Computed properties of Nb2GeSTe (P3m1)

Nb2GeSTe was derived from Nb2CSTe (P3m1) by replacing C by Ge.

VASP relaxed the cell in r2SCAN+D3(BJ), with PBE PAW potentials (S, Ge_d, Nb_sv, Te), a 520 eV cutoff, Gaussian smearing of 0.1 eV. That geometry also served for the hybrid HSE06+D3(BJ) (VASP). A copy was also relaxed with rev-vdW-DF2 (Quantum ESPRESSO).

Computing times, on virtual CPUs of a shared Intel Xeon server
Method | k-points | One run
r2SCAN+D3(BJ) (VASP) | 13×13×4 | not given
r2SCAN+D3(BJ) (GPAW) | 13×13×4 | 1.7 min on 4 CPUs
rev-vdW-DF2 (Quantum ESPRESSO) | 13×13×4 | not given
TASK (VASP) | 13×13×4 | not given
MS2 (GPAW) | 13×13×4 | 3.5 min on 4 CPUs
HSE06+D3(BJ) (VASP) | 12×12×4 | not given
RPA@r2SCAN (VASP) | n/a | not given
PBEsol+DMFT (w2dynamics) | 12×12×4 | not given
One run is the wall time to compute the 5-atom cell from scratch, at fixed geometry with those k-points, plus any analysis of its bands, orbitals and charges, which differs between methods. HSE06+D3(BJ) (VASP) takes its exact exchange from every second k-point along each axis. The RPA's time for a cell covers about twenty starts of its program, on the primitive cell and several k-meshes, which count as one run. DMFT's k-points and times are for primitive cells, which can have fewer atoms, and one run covers its bands and all the iterations of its loop.

The formation energy's elemental references include the S8 molecule. HSE06+D3(BJ) tends to make a metal's bands too wide and its moments too large, so a GGA is often nearer to measurement. The density of states is a broadened average over interpolated bands, and can be 20% or more from the value at the Fermi level itself.

The crystal is trigonal (P3m1). Its primitive cell in JSON:
{"lattice_angstrom": [[3.6361, 0.0, 0.0], [-1.8181, 3.149, 0.0], [0.0, 0.0, 9.337]], "species": ["Ge", "S", "Nb", "Nb", "Te"], "fractional": [[0.6667, 0.3333, 0.1199], [0.3333, 0.6667, 0.8096], [0.0, 0.0, 0.9606], [0.3333, 0.6667, 0.2724], [0.0, 0.0, 0.4754]]}

Formation energy (eV/atom): r2SCAN+D3(BJ) gives −0.566, rev-vdW-DF2 gives −0.514
Volume per atom (Å³): r2SCAN+D3(BJ) gives 21.38, rev-vdW-DF2 gives 21.51
Density of states at E_F (states/eV per atom): r2SCAN+D3(BJ) gives 0.44, HSE06+D3(BJ) gives 0.32, rev-vdW-DF2 gives 0.48

It has no band gap in r2SCAN+D3(BJ), and the states at the Fermi level are mainly Nb d. It has none in HSE06+D3(BJ) either. Dynamical mean-field theory (PBEsol+DMFT in w2dynamics; U = 3 eV and J = 0.48 eV on Nb d; a static U of 3 eV on S p and 2 eV on Te p) describes the paramagnet at 600 K. Such results depend on U and J, and some true Mott insulators stay metals. The paramagnet is a Fermi liquid. It has a mass enhancement of 1.1 and no large unscreened d moment.

The RPA's numerical error is about 5 meV per atom in a crystal with a clear gap and 15 in one without, or at times three times that, so it doesn't resolve smaller differences. In RPA@r2SCAN (VASP), at the r2SCAN+D3(BJ) geometry, this crystal's formation energy from the elements is −0.543 eV/atom.